Relaxed structures from a DFT study of P on In's site in ZnInGaO4 (R3m)

They can include metastable forms and reference structures, such as a clean host or a free molecule. Learned potentials proposed many of the starting structures, and made any amorphous part.

A periodic cell (Ga9In8O36PZn9, charge +2), relaxed in r2SCAN:
63
Lattice="-4.966 -8.6013 0 4.966 -8.6013 0 -1.6553 -4.7785 8.5883" pbc="T T T"
Zn 0.057 -11.502 0.002
Zn -0.01 -5.729 0.013
O 0.038 -15.229 0.476
O -1.647 -12.424 0.55
O -3.273 -9.579 0.516
O 3.276 -9.622 0.478
O 1.688 -12.444 0.637
O 0.004 -9.564 0.55
O -1.693 -6.676 0.578
O 1.669 -6.699 0.564
O -0.032 -3.799 0.579
O -0.012 -17.195 2.275
Ga 0.009 -15.327 2.451
Ga -1.643 -12.417 2.523
O 0.004 -11.47 2.511
Ga 0.001 -9.57 2.524
Ga -3.351 -9.533 2.471
Ga 3.347 -9.546 2.452
Ga 1.673 -6.699 2.544
O 0.003 -5.735 2.548
O -1.607 -14.358 2.596
Ga 1.652 -12.421 2.575
O -3.308 -11.427 2.611
O -1.69 -8.624 2.612
O 1.701 -8.632 2.598
Ga -1.674 -6.694 2.556
Ga -0.005 -3.804 2.556
O 1.61 -14.361 2.67
O 3.312 -11.415 2.671
O -3.284 -15.306 4.529
O -4.958 -12.403 4.542
O -1.646 -12.421 4.481
O 1.645 -12.418 4.51
O 0.001 -9.568 4.481
O -3.661 -9.355 4.541
O -1.669 -6.706 4.541
O -1.295 -17.943 4.56
O -0.006 -15.707 4.555
P -0.006 -17.195 5.53
In -1.632 -14.366 5.503
In 1.634 -14.365 5.503
In -3.315 -11.436 5.498
In 3.325 -11.435 5.504
In -1.684 -8.613 5.497
In 1.692 -8.605 5.503
In -0.006 -11.465 5.551
In 0.002 -5.735 5.603
O -1.295 -16.455 6.521
O -4.957 -10.089 6.487
O -3.669 -7.862 6.489
O -3.28 -13.362 6.597
O -0.007 -13.439 6.552
O -1.712 -10.479 6.588
O 1.702 -10.476 6.551
O 0 -7.68 6.598
O -1.679 -4.764 6.603
Zn 0.018 -19.051 8.514
Zn 1.61 -16.295 8.515
Zn -0.004 -13.391 8.538
Zn 1.662 -10.504 8.537
Zn -3.301 -13.371 8.559
Zn -0.004 -7.66 8.559
Zn -1.652 -4.781 8.571

A periodic cell (Ga9In8O36PZn9), relaxed in r2SCAN:
63
Lattice="-4.966 -8.6013 0 4.966 -8.6013 0 -1.6553 -4.7785 8.5883" pbc="T T T"
Zn -0.011 -5.716 0.015
O 0.041 -15.216 0.477
O -1.646 -12.416 0.543
O -3.268 -9.572 0.509
O 0.005 -9.559 0.543
O 3.28 -9.616 0.473
O 1.698 -12.437 0.624
O -1.697 -6.671 0.567
O 1.672 -6.692 0.552
O -0.031 -3.779 0.567
O -0.012 -17.185 2.262
Ga 0.006 -15.315 2.458
Ga -1.644 -12.409 2.523
O 0.005 -11.463 2.491
Ga 0.002 -9.561 2.522
Ga -3.349 -9.526 2.469
Ga 3.345 -9.538 2.451
Ga -1.674 -6.684 2.547
Ga 1.667 -6.687 2.535
O -0.003 -5.723 2.514
Ga -0.005 -3.795 2.546
O -1.612 -14.346 2.586
Ga 1.654 -12.414 2.57
O -3.307 -11.418 2.602
O -1.689 -8.615 2.608
O 1.697 -8.62 2.582
O 1.61 -14.349 2.663
O 3.308 -11.407 2.672
O -1.302 -17.93 4.548
O -0.012 -15.695 4.545
O -3.297 -15.291 4.514
O -4.958 -12.401 4.53
O -1.641 -12.408 4.48
O 1.636 -12.408 4.508
O 0.005 -9.564 4.477
O -3.662 -9.346 4.527
O -1.664 -6.69 4.531
P -0.008 -17.187 5.518
In -1.641 -14.354 5.511
In 1.64 -14.353 5.509
In -3.315 -11.426 5.504
In 3.325 -11.428 5.497
In -1.684 -8.604 5.497
In 1.688 -8.592 5.511
In -0.006 -11.454 5.574
In 0 -5.724 5.61
O -1.293 -16.443 6.514
O -4.961 -10.081 6.479
O -3.67 -7.847 6.476
O -0.004 -13.433 6.557
O -3.284 -13.35 6.598
O -1.707 -10.471 6.598
O 1.71 -10.47 6.558
O -0.003 -7.669 6.595
O -1.677 -4.75 6.606
Zn 0.02 -19.048 8.491
Zn 1.617 -16.283 8.485
Zn -0.003 -13.383 8.536
Zn 1.662 -10.498 8.536
Zn -1.599 -16.274 8.578
Zn -6.614 -13.367 8.57
Zn -3.296 -13.362 8.553
Zn 0 -7.653 8.55

A periodic cell (Ga9In8O36PZn9, charge +1, atomic moments summing to 0.7 μB), relaxed in r2SCAN:
63
Lattice="-4.966 -8.6013 0 4.966 -8.6013 0 -1.6553 -4.7785 8.5883" pbc="T T T"
Zn -0.01 -5.729 0.016
O 0.038 -15.228 0.479
O -1.646 -12.425 0.549
O -3.272 -9.58 0.516
O 0.004 -9.565 0.549
O 3.276 -9.623 0.479
O 1.69 -12.445 0.634
O -1.696 -6.677 0.576
O 1.672 -6.7 0.562
O -0.032 -3.795 0.576
O -0.012 -17.195 2.273
Ga 0.008 -15.326 2.455
Ga -1.644 -12.418 2.525
O 0.004 -11.47 2.504
Ga 0.001 -9.569 2.525
Ga -3.35 -9.534 2.475
Ga 3.346 -9.546 2.454
Ga 1.671 -6.698 2.543
O 0 -5.734 2.535
O -1.608 -14.357 2.595
Ga 1.653 -12.422 2.575
O -3.307 -11.427 2.609
O -1.689 -8.623 2.61
O 1.699 -8.631 2.597
Ga -1.674 -6.694 2.555
Ga -0.005 -3.804 2.555
O 1.61 -14.36 2.672
O 3.31 -11.416 2.672
O -3.289 -15.303 4.525
O -4.958 -12.407 4.539
O -1.644 -12.418 4.482
O 1.642 -12.416 4.511
O 0.001 -9.57 4.482
O -3.66 -9.356 4.538
O -1.666 -6.704 4.539
O -1.298 -17.943 4.557
O -0.009 -15.708 4.557
P -0.006 -17.198 5.53
In -1.636 -14.364 5.508
In 1.636 -14.364 5.505
In -3.315 -11.436 5.503
In 3.326 -11.436 5.505
In -1.685 -8.613 5.502
In 1.69 -8.603 5.507
In -0.007 -11.464 5.563
In 0.002 -5.735 5.607
O -1.294 -16.454 6.52
O -4.958 -10.094 6.488
O -3.67 -7.86 6.488
O -3.281 -13.361 6.599
O -0.004 -13.44 6.556
O -1.709 -10.48 6.596
O 1.705 -10.477 6.555
O -0.001 -7.68 6.599
O -1.678 -4.764 6.606
Zn 0.018 -19.054 8.506
Zn 1.612 -16.294 8.505
Zn -0.004 -13.39 8.537
Zn 1.661 -10.504 8.537
Zn -1.599 -16.279 8.585
Zn -3.3 -13.37 8.558
Zn -0.003 -7.661 8.558
Zn -1.652 -4.781 8.572

A periodic cell (Ga25In24O100PZn25, charge +2), relaxed in r2SCAN:
175
Lattice="-8.2766 -4.7785 8.5883 0 9.557 8.5883 -8.2766 4.7785 -8.5883" pbc="T T T"
O -8.281 4.781 -6.263
Ga -9.893 3.848 -6.127
Ga -6.666 3.849 -6.113
Ga -8.278 6.644 -6.127
O -9.57 4.036 -4.005
O -6.979 4.029 -4.014
O -8.28 6.271 -4.005
In -13.241 1.915 -3.066
In -3.317 1.915 -3.065
In -9.913 1.962 -3.063
In -6.644 1.962 -3.058
In -11.536 4.776 -3.053
In -5.021 4.773 -3.058
In -9.904 7.603 -3.053
In -6.655 7.604 -3.063
In -8.279 10.51 -3.066
P -8.283 4.782 -3.026
O -8.277 3.291 -2.071
O -9.571 5.526 -2.065
O -6.989 5.523 -2.072
O -11.534 2.899 -2.012
O -5.021 2.899 -2.009
O -8.278 8.539 -2.012
Zn -9.937 0.014 0.01
Zn -6.621 0.013 0.009
Zn -11.592 2.865 -0.01
Zn -8.278 2.928 -0.021
Zn -4.963 2.866 -0.005
Zn -13.237 5.727 0.011
Zn -9.884 5.706 -0.005
Zn -6.675 5.705 -0.021
Zn -3.322 5.728 0.009
Zn -11.578 8.6 0.011
Zn -8.277 8.606 -0.01
Zn -4.981 8.599 0.01
O -9.912 1.948 0.535
O -6.644 1.946 0.539
O -11.552 4.779 0.537
O -5.008 4.781 0.539
O -9.915 7.615 0.537
O -6.643 7.61 0.535
O -13.259 1.907 0.581
O -3.298 1.904 0.579
O -8.276 4.778 0.62
O -8.281 10.529 0.581
Ga -11.602 -0.952 2.531
Ga -4.954 -0.952 2.531
Ga -8.277 -0.947 2.529
O -9.946 0.013 2.504
O -6.608 0.012 2.508
Ga -13.268 1.898 2.545
Ga -9.934 1.918 2.535
Ga -6.621 1.919 2.536
Ga -3.287 1.898 2.546
O -11.613 2.852 2.52
O -8.278 2.863 2.546
O -4.941 2.853 2.519
Ga -14.903 4.766 2.531
Ga -11.583 4.774 2.537
Ga -4.972 4.774 2.536
Ga -1.652 4.766 2.531
O -13.24 5.717 2.506
O -9.936 5.737 2.539
O -6.618 5.737 2.547
O -3.315 5.717 2.508
Ga -13.237 7.643 2.529
Ga -9.926 7.645 2.537
Ga -6.629 7.644 2.536
Ga -3.318 7.642 2.529
O -11.571 8.608 2.506
O -8.277 8.632 2.52
O -4.984 8.608 2.504
Ga -11.579 10.523 2.531
Ga -8.278 10.542 2.545
Ga -4.977 10.524 2.531
O -13.304 -0.022 2.614
O -3.25 -0.023 2.612
O -14.952 2.826 2.625
O -1.605 2.827 2.612
Ga -8.277 4.779 2.579
O -9.923 11.537 2.625
O -6.633 11.533 2.614
O -11.625 -0.947 4.48
O -8.28 -0.939 4.475
O -4.93 -0.945 4.481
O -13.283 1.889 4.527
O -9.953 1.912 4.498
O -6.604 1.914 4.498
O -3.274 1.89 4.528
O -14.91 4.747 4.481
O -1.647 4.742 4.481
O -11.597 4.765 4.498
O -8.281 4.781 4.516
O -4.96 4.762 4.498
O -13.232 7.64 4.476
O -3.326 7.64 4.475
O -9.925 7.661 4.498
O -6.633 7.663 4.498
O -11.566 10.539 4.481
O -4.993 10.541 4.48
O -8.278 10.559 4.527
In -8.279 -2.862 5.521
In -14.897 8.601 5.523
In -1.661 8.6 5.521
In -9.948 0.008 5.553
In -6.611 0.008 5.55
In -11.595 2.866 5.591
In -8.28 2.864 5.575
In -4.964 2.866 5.593
In -13.246 5.721 5.554
In -9.939 5.738 5.579
In -6.62 5.739 5.575
In -3.312 5.721 5.55
In -11.578 8.611 5.554
In -8.279 8.608 5.591
In -4.981 8.611 5.553
O -9.95 -1.91 6.586
O -6.607 -1.909 6.585
O -11.653 0.934 6.623
O -8.279 0.942 6.626
O -4.907 0.935 6.624
O -13.296 3.781 6.622
O -9.942 3.82 6.635
O -6.619 3.821 6.633
O -3.263 3.783 6.624
O -14.909 6.677 6.588
O -11.604 6.699 6.628
O -8.279 6.7 6.635
O -4.955 6.699 6.626
O -1.65 6.676 6.585
O -13.237 9.573 6.588
O -9.922 9.624 6.622
O -6.636 9.624 6.623
O -3.321 9.572 6.586
Zn -9.936 -1.914 8.54
Zn -6.619 -1.913 8.536
Zn -14.904 6.692 8.543
Zn -1.652 6.689 8.536
Zn -13.248 9.562 8.543
Zn -3.311 9.562 8.54
Zn -8.278 0.937 8.597
Zn -9.936 3.823 8.604
Zn -6.622 3.824 8.602
Zn -11.606 6.701 8.599
Zn -8.278 6.694 8.604
Zn -4.95 6.701 8.597
O -8.276 -2.844 9.097
O -8.278 2.852 9.149
O -9.947 5.743 9.149
O -6.609 5.743 9.149
O -14.883 8.593 9.104
O -1.675 8.59 9.097
O -9.946 -0.033 9.162
O -6.612 -0.035 9.164
O -11.603 2.861 9.152
O -4.956 2.861 9.151
O -13.281 5.742 9.162
O -3.275 5.744 9.164
O -11.613 8.63 9.162
O -8.279 8.618 9.152
O -4.944 8.63 9.162
O -8.277 0.944 11.097
Ga -8.277 2.865 11.109
O -9.938 3.82 11.094
O -6.617 3.82 11.094
Ga -9.935 5.736 11.109
Ga -6.62 5.736 11.109
O -11.598 6.696 11.094
O -8.277 6.697 11.094
O -4.956 6.696 11.097
O -8.279 2.862 13.053
O -9.94 5.739 13.053
O -6.618 5.739 13.053
O -8.28 4.78 15.166
Zn -8.276 4.779 17.121

A periodic cell (Ga9In8O36PZn9, charge +2), relaxed in HSE06:
63
Lattice="-4.966 -8.6013 0 4.966 -8.6013 0 -1.6553 -4.7785 8.5883" pbc="T T T"
Zn 0.06 -11.503 0.005
Zn -0.014 -5.726 0.006
O 0.033 -15.234 0.481
O -3.279 -9.576 0.522
O 3.277 -9.615 0.481
O -1.646 -12.425 0.557
O 1.686 -12.442 0.649
O 0.005 -9.566 0.557
O -1.692 -6.674 0.577
O 1.665 -6.696 0.563
O -0.033 -3.799 0.577
O -0.012 -17.195 2.288
Ga 3.346 -9.543 2.45
Ga 0.006 -15.328 2.45
Ga -1.643 -12.419 2.525
O 0.003 -11.47 2.519
Ga 0.002 -9.57 2.525
Ga -3.35 -9.534 2.473
Ga -1.675 -6.697 2.55
Ga 1.675 -6.7 2.54
Ga -0.004 -3.801 2.55
O -1.607 -14.362 2.601
Ga 1.654 -12.423 2.577
O -3.308 -11.427 2.61
O -1.69 -8.623 2.611
O 1.703 -8.629 2.602
O 0.003 -5.735 2.561
O 1.609 -14.368 2.665
O 3.316 -11.411 2.665
O -3.279 -15.309 4.532
O -4.958 -12.399 4.542
O -1.652 -12.425 4.481
O 1.654 -12.423 4.508
O 0.002 -9.56 4.481
O -1.673 -6.708 4.542
O -1.292 -17.942 4.575
O -0.006 -15.713 4.573
O -3.662 -9.354 4.553
P -0.006 -17.199 5.537
In -1.629 -14.37 5.507
In 1.632 -14.371 5.505
In -0.005 -11.465 5.53
In -3.316 -11.432 5.499
In 3.33 -11.43 5.506
In -1.689 -8.614 5.498
In 1.698 -8.605 5.507
In 0.003 -5.735 5.606
O -1.294 -16.454 6.515
O -0.004 -13.433 6.536
O 1.7 -10.48 6.536
O -4.956 -10.092 6.487
O -3.669 -7.862 6.486
O -3.28 -13.361 6.588
O -1.706 -10.482 6.565
O 0 -7.679 6.588
O -1.679 -4.764 6.586
Zn 0.012 -19.046 8.517
Zn 1.602 -16.292 8.517
Zn -0.007 -13.391 8.536
Zn 1.662 -10.502 8.536
Zn -3.303 -13.373 8.56
Zn -0.002 -7.657 8.56
Zn -1.654 -4.78 8.564

A periodic cell (Ga9In8O36PZn9, charge +1, net moment 1 μB), relaxed in HSE06:
63
Lattice="-4.966 -8.6013 0 4.966 -8.6013 0 -1.6553 -4.7785 8.5883" pbc="T T T"
Zn -0.013 -5.727 0.009
O 0.035 -15.233 0.482
O -3.278 -9.576 0.522
O 3.277 -9.618 0.482
O -1.645 -12.425 0.556
O 1.687 -12.443 0.644
O 0.005 -9.567 0.556
O -1.694 -6.675 0.574
O 1.668 -6.698 0.562
O -0.033 -3.797 0.574
O -0.012 -17.195 2.285
Ga 0.005 -15.327 2.453
Ga -1.644 -12.419 2.527
O 0.003 -11.47 2.513
Ga 0.002 -9.569 2.527
Ga -3.35 -9.534 2.476
Ga 3.345 -9.543 2.453
Ga -1.675 -6.695 2.549
Ga 1.673 -6.699 2.54
O 0 -5.734 2.549
Ga -0.005 -3.802 2.548
O -1.608 -14.36 2.599
Ga 1.653 -12.422 2.576
O -3.309 -11.426 2.607
O -1.69 -8.623 2.608
O 1.701 -8.629 2.6
O 1.608 -14.365 2.665
O 3.313 -11.411 2.665
O -3.284 -15.306 4.528
O -4.959 -12.401 4.538
O -1.65 -12.424 4.483
O 1.652 -12.422 4.508
O 0.002 -9.561 4.483
O -3.662 -9.354 4.55
O -1.671 -6.707 4.539
O -1.293 -17.941 4.571
O -0.007 -15.713 4.57
P -0.006 -17.198 5.534
In -1.632 -14.37 5.513
In 1.635 -14.371 5.508
In -0.005 -11.465 5.543
In -3.316 -11.433 5.506
In 3.331 -11.432 5.508
In -1.688 -8.613 5.506
In 1.697 -8.603 5.512
In 0.003 -5.735 5.61
O -1.292 -16.456 6.516
O -0.002 -13.436 6.542
O 1.704 -10.481 6.542
O -4.955 -10.091 6.485
O -3.67 -7.863 6.484
O -3.281 -13.362 6.592
O -1.703 -10.484 6.574
O 0.001 -7.678 6.592
O -1.678 -4.764 6.591
Zn 0.014 -19.048 8.508
Zn 1.604 -16.293 8.508
Zn -0.006 -13.391 8.536
Zn 1.661 -10.503 8.536
Zn -1.598 -16.281 8.587
Zn -3.301 -13.373 8.56
Zn -0.002 -7.658 8.56
Zn -1.653 -4.78 8.565

A periodic cell (Ga9In8O36PZn9), relaxed in HSE06:
63
Lattice="-4.966 -8.6013 0 4.966 -8.6013 0 -1.6553 -4.7785 8.5883" pbc="T T T"
Zn -0.012 -5.718 0.006
O 0.037 -15.224 0.479
O -1.645 -12.416 0.549
O -3.276 -9.568 0.517
O 0.005 -9.558 0.55
O 3.278 -9.612 0.477
O 1.689 -12.434 0.633
O -1.696 -6.668 0.565
O 1.67 -6.689 0.554
O -0.033 -3.785 0.566
O -0.012 -17.186 2.274
Ga 0.005 -15.317 2.456
Ga -1.645 -12.41 2.524
O 0.003 -11.46 2.5
Ga 0.002 -9.558 2.523
Ga -3.349 -9.525 2.472
Ga 3.343 -9.534 2.45
Ga -1.676 -6.683 2.541
Ga 1.671 -6.688 2.533
O -0.002 -5.722 2.531
Ga -0.007 -3.792 2.542
O -1.609 -14.349 2.589
Ga 1.653 -12.413 2.569
O -3.309 -11.416 2.599
O -1.691 -8.613 2.603
O 1.699 -8.619 2.587
O 1.607 -14.353 2.656
O 3.309 -11.402 2.662
O -3.289 -15.293 4.517
O -4.958 -12.393 4.53
O -1.648 -12.413 4.479
O 1.648 -12.412 4.504
O 0.004 -9.554 4.478
O -3.664 -9.343 4.54
O -1.669 -6.694 4.529
O -1.294 -17.93 4.561
O -0.009 -15.702 4.559
P -0.006 -17.189 5.524
In -1.635 -14.361 5.514
In 1.638 -14.36 5.511
In -3.316 -11.424 5.508
In 3.331 -11.424 5.504
In -1.686 -8.603 5.504
In 1.697 -8.591 5.514
In -0.004 -11.456 5.553
In 0.003 -5.725 5.609
O -1.289 -16.447 6.509
O 0.001 -13.43 6.544
O 1.708 -10.473 6.542
O -4.955 -10.079 6.477
O -3.671 -7.853 6.475
O -3.281 -13.354 6.589
O -1.7 -10.475 6.577
O 0.001 -7.668 6.589
O -1.676 -4.754 6.591
Zn 0.014 -19.041 8.495
Zn 1.607 -16.284 8.492
Zn -0.006 -13.381 8.534
Zn 1.662 -10.495 8.533
Zn -1.599 -16.271 8.578
Zn -3.3 -13.363 8.553
Zn -0.001 -7.65 8.554
Zn -1.653 -4.77 8.563

A periodic cell (Ga9In8O36PZn9, charge +2), relaxed in DD-RSH-CAM:
63
Lattice="-4.966 -8.6013 0 4.966 -8.6013 0 -1.6553 -4.7785 8.5883" pbc="T T T"
Zn 0.063 -11.506 0.022
Zn -0.015 -5.726 0.01
O 0.031 -15.237 0.493
O -3.282 -9.574 0.534
O 3.278 -9.611 0.493
O -1.646 -12.427 0.571
O 0.007 -9.565 0.571
O -1.69 -6.674 0.587
O 1.665 -6.696 0.573
O -0.032 -3.801 0.587
O 1.686 -12.442 0.665
O -0.012 -17.195 2.295
Ga 0.005 -15.333 2.452
Ga -1.643 -12.42 2.529
O 0.003 -11.469 2.525
Ga 0.003 -9.569 2.529
Ga -3.354 -9.532 2.475
Ga 3.35 -9.54 2.452
Ga 1.676 -6.701 2.543
O -1.606 -14.364 2.597
Ga 1.653 -12.422 2.581
O -3.309 -11.425 2.604
O -1.692 -8.623 2.604
O 1.705 -8.629 2.598
Ga -1.676 -6.698 2.553
O 0.003 -5.735 2.567
Ga -0.003 -3.8 2.553
O 1.608 -14.371 2.657
O 3.318 -11.409 2.657
O -3.273 -15.312 4.533
O -4.959 -12.392 4.542
O -1.655 -12.427 4.478
O 1.657 -12.425 4.503
O 0.002 -9.556 4.478
O -1.68 -6.712 4.542
O -1.285 -17.939 4.582
O -0.006 -15.721 4.58
O -3.669 -9.351 4.559
P -0.006 -17.198 5.536
In -1.629 -14.371 5.501
In 1.631 -14.373 5.498
In -0.005 -11.465 5.511
In -3.316 -11.431 5.492
In 3.331 -11.429 5.498
In -1.691 -8.614 5.492
In 1.7 -8.605 5.5
In 0.003 -5.735 5.596
O -1.285 -16.46 6.505
O -0.004 -13.433 6.518
O -1.705 -10.483 6.544
O 1.701 -10.48 6.517
O -4.955 -10.081 6.477
O -3.678 -7.868 6.477
O -3.284 -13.364 6.579
O 0.001 -7.675 6.579
O -1.676 -4.766 6.575
Zn 0.009 -19.041 8.528
Zn 1.596 -16.292 8.528
Zn -0.006 -13.393 8.536
Zn 1.664 -10.501 8.536
Zn -3.303 -13.375 8.564
Zn 0 -7.654 8.565
Zn -1.653 -4.78 8.569

A periodic cell (Ga9In8O36PZn9, charge +1, net moment 1 μB), relaxed in DD-RSH-CAM:
63
Lattice="-4.966 -8.6013 0 4.966 -8.6013 0 -1.6553 -4.7785 8.5883" pbc="T T T"
Zn 0.061 -11.505 0.015
Zn -0.013 -5.727 0.011
O 0.033 -15.236 0.494
O -3.281 -9.574 0.534
O 3.279 -9.613 0.494
O -1.645 -12.428 0.57
O 0.008 -9.565 0.57
O -1.691 -6.675 0.585
O 1.668 -6.698 0.573
O -0.032 -3.8 0.585
O 1.686 -12.443 0.66
O -0.012 -17.195 2.292
Ga 0.004 -15.332 2.455
Ga -1.644 -12.42 2.532
O 0.002 -11.469 2.519
Ga 0.003 -9.568 2.532
Ga -3.354 -9.532 2.478
Ga 3.348 -9.539 2.455
Ga 1.674 -6.7 2.543
O -1.607 -14.363 2.594
Ga 1.652 -12.422 2.58
O -3.31 -11.424 2.599
O -1.693 -8.623 2.6
O 1.704 -8.629 2.595
Ga -1.677 -6.696 2.552
O 0 -5.734 2.556
Ga -0.005 -3.8 2.552
O 1.606 -14.368 2.655
O 3.314 -11.408 2.655
O -3.278 -15.309 4.528
O -4.959 -12.393 4.538
O -1.654 -12.426 4.479
O 1.655 -12.424 4.504
O 0.002 -9.557 4.479
O -1.678 -6.711 4.538
O -1.285 -17.937 4.579
O -0.007 -15.722 4.578
O -3.67 -9.349 4.555
P -0.006 -17.199 5.532
In -1.632 -14.372 5.507
In 1.634 -14.372 5.502
In -0.005 -11.465 5.523
In -3.316 -11.432 5.501
In 3.332 -11.431 5.502
In -1.689 -8.613 5.5
In 1.699 -8.602 5.506
In 0.003 -5.735 5.599
O -1.28 -16.463 6.505
O -0.001 -13.437 6.524
O 1.704 -10.482 6.524
O -4.954 -10.079 6.476
O -3.68 -7.871 6.476
O -3.284 -13.366 6.583
O -1.702 -10.484 6.553
O 0.002 -7.674 6.583
O -1.674 -4.767 6.58
Zn 0.011 -19.043 8.52
Zn 1.599 -16.293 8.519
Zn -0.006 -13.393 8.536
Zn 1.664 -10.502 8.536
Zn -3.302 -13.375 8.564
Zn 0 -7.655 8.564
Zn -1.653 -4.78 8.57

A periodic cell (Ga9In8O36PZn9), relaxed in DD-RSH-CAM:
63
Lattice="-4.966 -8.6013 0 4.966 -8.6013 0 -1.6553 -4.7785 8.5883" pbc="T T T"
Zn 0.058 -11.492 0.004
Zn -0.011 -5.719 0.008
O 0.034 -15.228 0.491
O -3.28 -9.566 0.53
O 3.277 -9.607 0.49
O -1.645 -12.417 0.563
O 1.685 -12.433 0.649
O 0.006 -9.555 0.564
O -1.694 -6.667 0.577
O 1.671 -6.689 0.567
O -0.033 -3.789 0.578
O -0.013 -17.186 2.282
Ga 0.004 -15.323 2.457
Ga -1.645 -12.411 2.528
O 0.001 -11.459 2.506
Ga 0.002 -9.557 2.528
Ga -3.353 -9.522 2.476
Ga 3.347 -9.53 2.453
Ga -1.677 -6.684 2.545
Ga 1.673 -6.689 2.538
O -0.002 -5.722 2.54
Ga -0.007 -3.791 2.546
O -1.607 -14.352 2.584
O 1.604 -14.355 2.646
Ga 1.651 -12.412 2.573
O -3.311 -11.414 2.591
O 3.311 -11.398 2.65
O -1.694 -8.613 2.593
O 1.702 -8.619 2.583
O -3.282 -15.298 4.518
O -4.96 -12.384 4.53
O -1.652 -12.415 4.475
O 1.652 -12.414 4.499
O 0.003 -9.548 4.474
O -3.671 -9.338 4.546
O -1.677 -6.699 4.529
O -1.285 -17.926 4.569
O -0.008 -15.712 4.567
P -0.005 -17.19 5.521
In -1.634 -14.363 5.508
In 1.638 -14.362 5.504
In -0.004 -11.455 5.531
In -3.316 -11.424 5.503
In 3.332 -11.424 5.5
In -1.687 -8.603 5.501
In 1.699 -8.591 5.508
In 0.003 -5.725 5.596
O -1.276 -16.455 6.497
O 0.002 -13.43 6.526
O 1.709 -10.473 6.524
O -4.954 -10.066 6.468
O -3.682 -7.861 6.467
O -3.284 -13.358 6.58
O -1.699 -10.476 6.556
O 0.004 -7.663 6.58
O -1.671 -4.759 6.579
Zn 0.011 -19.036 8.507
Zn 1.6 -16.284 8.505
Zn -0.006 -13.382 8.533
Zn 1.664 -10.494 8.532
Zn -3.302 -13.365 8.557
Zn -0.001 -7.647 8.558
Zn -1.653 -4.772 8.567
